Relaxed structures: Al2O3

The crystal structure of Al2O3 at 7.5 GPa was changed from C2/m to R-3c or R3m. The composition was held, and the atoms and the lattice relaxed at 7.5 GPa within each structure's symmetry.

Al2O3 (C2/m), at 7.5 GPa, relaxed in PBEsol (VASP):
{"group": "C2/m", "cell": {"a": 11.597, "b": 2.889, "c": 5.594, "beta": 104.13}, "sites": [["Al", "4i", 0.0929, 0, 0.7981], ["Al", "4i", 0.1584, 0.5, 0.3177], ["O", "4i", 0.0053, 0.5, 0.7462], ["O", "4i", 0.1659, 0, 0.1109], ["O", "4i", 0.172, 0, 0.5622]]}

Al2O3 (R-3c), at 7.5 GPa, relaxed in PBEsol (VASP):
{"group": "R-3c", "cell": {"a": 4.73, "c": 12.88}, "sites": [["Al", "12c", 0, 0, 0.148], ["O", "18e", 0, 0.3061, 0.25]]}

Al2O3 (R3m), at 7.5 GPa, relaxed in PBEsol (VASP):
{"group": "R3m", "cell": {"a": 2.989, "c": 17.099}, "sites": [["Al", "3a", 0, 0, 0.3066], ["Al", "3a", 0, 0, 0.8071], ["O", "3a", 0, 0, 0.1937], ["O", "3a", 0, 0, 0.4179], ["O", "3a", 0, 0, 0.9718]]}
